Relaxed structures: TaNb3O8

One point defect at a time was put into TaNb3O8: O vacancy (site 2 of 3); Nb vacancy (site 1 of 2); Nb vacancy (site 2 of 2). The perfect cell has 24 atoms. Its lattice was held, and the atoms relaxed.

A neutral O vacancy (site 2 of 3) in TaNb3O8 (Cmmm), 24-atom cell, relaxed in PBEsol (VASP):
23
Lattice="6.9484 0 0 0 -6.9605 0 -3.4742 -3.4803 -5.786" pbc="T T T"
O 0.045 -8.981 -5.766
Ta 0.191 -6.961 -5.783
O 0.045 -4.94 -5.766
O -1.412 -6.961 -4.462
O 1.476 -6.961 -4.301
Nb 3.596 -6.961 -4.285
Nb -0.089 -3.48 -4.301
O -2.09 -3.48 -4.246
O -0.096 -5.045 -3.02
Nb 3.207 -3.48 -3.009
O -0.096 -1.915 -3.02
O 3.441 -8.511 -2.843
Nb -0.069 -6.961 -2.764
O 3.441 -5.41 -2.843
Nb 3.516 -6.961 -1.595
Nb 0.1 -3.48 -1.632
O 1.515 -6.961 -1.405
O 4.955 -3.48 -1.44
O 2.072 -3.48 -1.311
O 5.434 -6.961 -1.204
Ta 0.038 -6.961 -0.02
O 0.018 -4.933 -0.023
O 0.018 -2.027 -0.023

A neutral Nb vacancy (site 1 of 2) in TaNb3O8 (Cmmm), 24-atom cell, relaxed in PBEsol (VASP):
23
Lattice="6.9484 0 0 0 -6.9605 0 -3.4742 -3.4803 -5.786" pbc="T T T"
Ta 0 -6.961 -5.696
O -1.502 -6.961 -4.409
O 1.502 -6.961 -4.409
Nb 3.474 -6.961 -4.287
O -2.212 -3.48 -4.348
O 2.212 -3.48 -4.348
Nb 0 -6.961 -2.959
O 3.474 -8.334 -2.88
O 3.474 -5.587 -2.88
Nb 3.474 -3.48 -2.93
O 0 -4.992 -2.773
O 0 -1.969 -2.773
Nb 0 -3.48 -1.692
O 1.481 -6.961 -1.452
O 5.467 -6.961 -1.452
O 2.042 -3.48 -1.458
O 4.907 -3.48 -1.458
Nb 3.474 -6.961 -1.134
Ta 0 -6.961 -0.057
O 3.474 -5.451 -0.074
O 3.474 -1.51 -0.074
O 0 -4.877 -0.009
O 0 -2.083 -0.009

A neutral Nb vacancy (site 2 of 2) in TaNb3O8 (Cmmm), 24-atom cell, relaxed in PBEsol (VASP):
{"group": "Immm", "cell": {"a": 6.948, "b": 6.961, "c": 11.572}, "sites": [["Nb", "2a", 0, 0, 0], ["Nb", "4j", 0, 0.5, 0.1164], ["Nb", "4j", 0, 0.5, 0.374], ["O", "4g", 0, 0.2837, 0], ["O", "4h", 0, 0.3202, 0.5], ["O", "8l", 0, 0.2889, 0.2518], ["O", "8m", 0.1964, 0, 0.1264], ["O", "8m", 0.2183, 0, 0.3666], ["Ta", "4i", 0, 0, 0.272]]}
